Relaxed structures: CoNiSi4

Films of CoNiSi4 with (110) faces were cut to different thicknesses. Each has the bulk's composition, and bare surfaces. The in-plane lattice was held at the bulk's, and all atoms relaxed.

CoNiSi4 (I41/amd), relaxed in PBE (GPAW):
{"group": "I4_1/amd", "origin": 2, "cell": {"a": 5.399, "c": 10.75}, "sites": [["Co", "4b", 0, 0.25, 0.375], ["Ni", "4a", 0, 0.25, 0.875], ["Si", "16f", 0.2466, 0, 0.5]]}

CoNiSi4 (I41/amd), relaxed in LDA (CP2K):
{"group": "I4_1/amd", "origin": 2, "cell": {"a": 5.295, "c": 10.545}, "sites": [["Co", "4b", 0, 0.25, 0.375], ["Ni", "4a", 0, 0.25, 0.875], ["Si", "16f", 0.2467, 0, 0.5]]}

The (110) surface of CoNiSi4 (I41/amd), 3.8 Å film, relaxed in PBE (GPAW):
12
Lattice="6.5929 -0.0009 0 -2.1707 6.2253 0 0 0 14.9332" pbc="T T F"
Ni 2.211 3.112 6.417
Co 0 0 6.452
Si 2.239 0.721 6.585
Si -0.054 2.349 6.582
Si 4.477 3.876 6.582
Si 2.183 5.503 6.585
Si 3.268 2.39 8.348
Si 1.154 3.834 8.348
Si 5.562 0.763 8.351
Si -1.14 5.461 8.351
Ni 3.296 0 8.516
Co -1.085 3.113 8.481

The (110) surface of CoNiSi4 (I41/amd), 3.8 Å film, relaxed in LDA (CP2K):
12
Lattice="6.4662 -0.0014 0 -2.1295 6.1055 0 0 0 14.9332" pbc="T T F"
Co 0 0 6.476
Ni 2.168 3.052 6.456
Si 2.19 0.712 6.587
Si -0.05 2.302 6.592
Si 4.387 3.802 6.592
Si 2.146 5.392 6.587
Si 5.451 0.749 8.342
Si 3.211 2.339 8.347
Si 1.126 3.765 8.347
Si -1.115 5.355 8.342
Ni 3.233 -0.001 8.477
Co -1.065 3.053 8.457

The (110) surface of CoNiSi4 (I41/amd), 5.7 Å film, relaxed in PBE (GPAW):
18
Lattice="6.5929 -0.0009 0 -2.1707 6.2253 0 0 0 16.8384" pbc="T T F"
Si 2.223 0.741 6.473
Si -0.024 2.334 6.517
Ni 2.211 3.112 6.509
Si 4.446 3.891 6.517
Si 2.2 5.483 6.473
Co 0 0 6.556
Ni 3.296 0 8.419
Si 5.507 0.781 8.412
Si 3.306 2.344 8.427
Co -1.085 3.113 8.419
Si 1.116 3.88 8.427
Si -1.085 5.444 8.412
Ni 0 0 10.329
Si -0.001 2.367 10.321
Co 2.211 3.112 10.283
Si 4.423 3.857 10.321
Si 2.243 0.77 10.365
Si 2.179 5.455 10.365

The (110) surface of CoNiSi4 (I41/amd), 5.7 Å film, relaxed in LDA (CP2K):
18
Lattice="6.4662 -0.0014 0 -2.1295 6.1055 0 0 0 16.8384" pbc="T T F"
Si 2.176 0.73 6.506
Si 2.16 5.374 6.506
Co 0 0 6.588
Si -0.02 2.288 6.55
Ni 2.168 3.052 6.568
Si 4.357 3.816 6.55
Ni 3.233 -0.001 8.419
Si 5.4 0.764 8.406
Si 3.242 2.297 8.433
Co -1.065 3.053 8.419
Si 1.094 3.807 8.433
Si -1.063 5.34 8.406
Ni 0 0 10.27
Si 2.195 0.757 10.332
Si 0.001 2.318 10.288
Co 2.168 3.052 10.251
Si 4.335 3.786 10.288
Si 2.142 5.347 10.332

The (110) surface of CoNiSi4 (I41/amd), 7.6 Å film, relaxed in PBE (GPAW):
24
Lattice="6.5929 -0.0009 0 -2.1707 6.2253 0 0 0 18.7437" pbc="T T F"
Ni 2.211 3.112 6.45
Co 0 0 6.469
Si 2.256 0.711 6.477
Si -0.075 2.367 6.509
Si 4.497 3.857 6.509
Si 2.166 5.513 6.477
Si 5.521 0.778 8.338
Si -1.098 5.446 8.338
Si 3.311 2.348 8.357
Si 1.112 3.876 8.357
Ni 3.296 0 8.492
Co -1.085 3.113 8.512
Co 2.211 3.112 10.232
Ni 0 0 10.252
Si 2.224 0.779 10.405
Si 0.014 2.349 10.386
Si 4.408 3.876 10.386
Si 2.198 5.446 10.405
Si 3.222 2.366 12.235
Si 1.2 3.858 12.235
Co 3.296 0 12.274
Si 5.552 0.711 12.267
Ni -1.085 3.113 12.294
Si -1.13 5.513 12.267

The (110) surface of CoNiSi4 (I41/amd), 7.6 Å film, relaxed in LDA (CP2K):
24
Lattice="6.4662 -0.0014 0 -2.1295 6.1055 0 0 0 18.7437" pbc="T T F"
Co 0 0 6.544
Si 2.208 0.7 6.523
Ni 2.168 3.052 6.532
Si 2.129 5.404 6.523
Si -0.071 2.317 6.558
Si 4.408 3.787 6.558
Si 5.411 0.764 8.37
Si 3.25 2.3 8.385
Si 1.087 3.804 8.385
Si -1.075 5.34 8.37
Ni 3.233 -0.001 8.503
Co -1.065 3.053 8.527
Ni 0 0 10.241
Co 2.168 3.052 10.217
Si 2.178 0.764 10.374
Si 0.016 2.301 10.359
Si 4.32 3.803 10.359
Si 2.158 5.34 10.374
Co 3.233 -0.001 12.2
Si 5.441 0.699 12.22
Si 3.162 2.317 12.186
Ni -1.065 3.053 12.211
Si 1.175 3.787 12.186
Si -1.104 5.405 12.22
